Relaxed structures: Ga4NAsSb2

In Ga4NAsSb2, every Ga atom was replaced by B, Al or In. Each began in the structure of Ga4NAsSb2, and the atoms and the lattice relaxed within its symmetry.

Ga4NAsSb2 (P3m1), unstable to distortion according to a learned potential, relaxed in PBEsol (VASP):
{"group": "P3m1", "cell": {"a": 3.958, "c": 13.303}, "sites": [["As", "1a", 0, 0, 0.4373], ["Ga", "1a", 0, 0, 0.2535], ["Ga", "1a", 0, 0, 0.79], ["Ga", "1c", "2/3", "1/3", 0.5008], ["Ga", "1c", "2/3", "1/3", 0.9649], ["N", "1a", 0, 0, 0.9346], ["Sb", "1c", "2/3", "1/3", 0.1678], ["Sb", "1c", "2/3", "1/3", 0.6992]]}

B4NAsSb2 (P3m1), unstable to distortion according to a learned potential, relaxed in PBEsol (VASP):
{"group": "P3m1", "cell": {"a": 3.404, "c": 11.185}, "sites": [["As", "1a", 0, 0, 0.4359], ["B", "1a", 0, 0, 0.2525], ["B", "1a", 0, 0, 0.791], ["B", "1c", "2/3", "1/3", 0.4971], ["B", "1c", "2/3", "1/3", 0.9706], ["N", "1a", 0, 0, 0.9282], ["Sb", "1c", "2/3", "1/3", 0.1726], ["Sb", "1c", "2/3", "1/3", 0.7001]]}

Al4NAsSb2 (P3m1), unstable to distortion according to a learned potential, relaxed in PBEsol (VASP):
{"group": "P3m1", "cell": {"a": 3.947, "c": 13.274}, "sites": [["Al", "1a", 0, 0, 0.2522], ["Al", "1a", 0, 0, 0.7953], ["Al", "1c", "2/3", "1/3", 0.5014], ["Al", "1c", "2/3", "1/3", 0.9609], ["As", "1a", 0, 0, 0.4377], ["N", "1a", 0, 0, 0.9356], ["Sb", "1c", "2/3", "1/3", 0.1632], ["Sb", "1c", "2/3", "1/3", 0.7017]]}

In4NAsSb2 (P3m1), unstable to distortion according to a learned potential, relaxed in PBEsol (VASP):
{"group": "P3m1", "cell": {"a": 4.228, "c": 14.344}, "sites": [["As", "1a", 0, 0, 0.4368], ["In", "1a", 0, 0, 0.2537], ["In", "1a", 0, 0, 0.7879], ["In", "1c", "2/3", "1/3", 0.5018], ["In", "1c", "2/3", "1/3", 0.9659], ["N", "1a", 0, 0, 0.9372], ["Sb", "1c", "2/3", "1/3", 0.1668], ["Sb", "1c", "2/3", "1/3", 0.6979]]}

Al4NAsSb2 (P3m1), held on the lattice of Ga4NAsSb2, relaxed in r2SCAN (VASP):
{"group": "P3m1", "cell": {"a": 3.983, "c": 13.281}, "sites": [["Al", "1a", 0, 0, 0.2513], ["Al", "1a", 0, 0, 0.7941], ["Al", "1c", "2/3", "1/3", 0.5005], ["Al", "1c", "2/3", "1/3", 0.9629], ["As", "1a", 0, 0, 0.4377], ["N", "1a", 0, 0, 0.9341], ["Sb", "1c", "2/3", "1/3", 0.1651], ["Sb", "1c", "2/3", "1/3", 0.7022]]}

Al4NAsSb2 (P3m1), held on the lattice of Ga4NAsSb2, relaxed in PBEsol (VASP):
{"group": "P3m1", "cell": {"a": 3.958, "c": 13.303}, "sites": [["Al", "1a", 0, 0, 0.2522], ["Al", "1a", 0, 0, 0.7952], ["Al", "1c", "2/3", "1/3", 0.5014], ["Al", "1c", "2/3", "1/3", 0.961], ["As", "1a", 0, 0, 0.4377], ["N", "1a", 0, 0, 0.9353], ["Sb", "1c", "2/3", "1/3", 0.1635], ["Sb", "1c", "2/3", "1/3", 0.7018]]}
